Relaxed structures: Co3Pd2

The amount of Ag in Co3Pd2 was varied, by putting it in place of one Pd atom (site 2 of 4) in cells of 30 and 10 atoms. In each cell the atoms and the lattice relaxed.

Co3Pd2 (P3m1), spin-polarized, relaxed in HSE06:
{"group": "P3m1", "cell": {"a": 2.724, "c": 21.085}, "sites": [["Co", "1b", "1/3", "2/3", 0.2472], ["Co", "1b", "1/3", "2/3", 0.6554], ["Co", "1c", "2/3", "1/3", 0.1571], ["Co", "1c", "2/3", "1/3", 0.3417], ["Co", "1c", "2/3", "1/3", 0.746], ["Co", "1c", "2/3", "1/3", 0.9513], ["Pd", "1b", "1/3", "2/3", 0.0541], ["Pd", "1b", "1/3", "2/3", 0.4427], ["Pd", "1b", "1/3", "2/3", 0.8488], ["Pd", "1c", "2/3", "1/3", 0.5558]]}

Ag substituting for Pd (site 2 of 4) in Co3Pd2 (P3m1), 8.33% Ag, spin-polarized, relaxed in r2SCAN:
{"group": "P31m", "cell": {"a": 4.578, "c": 21.027}, "sites": [["Ag", "1a", 0, 0, 0.4438], ["Co", "1a", 0, 0, 0.2471], ["Co", "1a", 0, 0, 0.6579], ["Co", "2b", "1/3", "2/3", 0.2473], ["Co", "2b", "1/3", "2/3", 0.6579], ["Co", "3c", 0, 0.3312, 0.3369], ["Co", "3c", 0, 0.3331, 0.7466], ["Co", "3c", 0, 0.3332, 0.9522], ["Co", "3c", 0, 0.3336, 0.1574], ["Pd", "1a", 0, 0, 0.0552], ["Pd", "1a", 0, 0, 0.8492], ["Pd", "2b", "1/3", "2/3", 0.055], ["Pd", "2b", "1/3", "2/3", 0.439], ["Pd", "2b", "1/3", "2/3", 0.8492], ["Pd", "3c", 0, 0.3349, 0.5569]]}

Ag substituting for Pd (site 2 of 4) in Co3Pd2 (P3m1), 8.33% Ag, spin-polarized, relaxed in PBEsol:
{"group": "P31m", "cell": {"a": 4.535, "c": 20.828}, "sites": [["Ag", "1a", 0, 0, 0.4431], ["Co", "1a", 0, 0, 0.2477], ["Co", "1a", 0, 0, 0.658], ["Co", "2b", "1/3", "2/3", 0.2471], ["Co", "2b", "1/3", "2/3", 0.6582], ["Co", "3c", 0, 0.3329, 0.1561], ["Co", "3c", 0, 0.3333, 0.7472], ["Co", "3c", 0, 0.3334, 0.9521], ["Co", "3c", 0, 0.336, 0.3374], ["Pd", "1a", 0, 0, 0.0539], ["Pd", "1a", 0, 0, 0.8502], ["Pd", "2b", "1/3", "2/3", 0.0539], ["Pd", "2b", "1/3", "2/3", 0.4401], ["Pd", "2b", "1/3", "2/3", 0.8502], ["Pd", "3c", 0, 0.335, 0.5566]]}

Ag substituting for Pd (site 2 of 4) in Co3Pd2 (P3m1), 25% Ag, spin-polarized, relaxed in r2SCAN:
10
Lattice="2.6523 0 0 -1.3262 2.297 0 0 0 21.1145" pbc="T T T"
Pd 0 1.531 1.143
Co 1.326 0.766 3.289
Co 0 1.531 5.174
Co 1.326 0.766 7.026
Ag 0 1.531 9.34
Pd 1.326 0.766 11.815
Co 0 1.531 13.938
Co 1.326 0.766 15.796
Pd 0 1.531 17.947
Co 1.326 0.766 20.103

Ag substituting for Pd (site 2 of 4) in Co3Pd2 (P3m1), 25% Ag, spin-polarized, relaxed in PBEsol:
10
Lattice="2.6232 0 0 -1.3116 2.2718 0 0 0 20.9428" pbc="T T T"
Pd 0 1.515 1.11
Co 1.312 0.757 3.234
Co 0 1.515 5.131
Co 1.312 0.757 6.991
Ag 0 1.515 9.265
Pd 1.312 0.757 11.708
Co 0 1.515 13.831
Co 1.312 0.757 15.682
Pd 0 1.515 17.822
Co 1.312 0.757 19.941

Ag substituting for Pd (site 2 of 4) in Co3Pd2 (P3m1), 25% Ag, spin-polarized, relaxed in HSE06:
10
Lattice="2.7384 0 0 -1.3692 2.3715 0 0 0 21.2616" pbc="T T T"
Pd 0 1.581 1.128
Co 1.369 0.791 3.29
Co 0 1.581 5.188
Co 1.369 0.791 7.112
Ag 0 1.581 9.462
Pd 1.369 0.791 11.907
Co 0 1.581 14.013
Co 1.369 0.791 15.914
Pd 0 1.581 18.069
Co 1.369 0.791 20.225
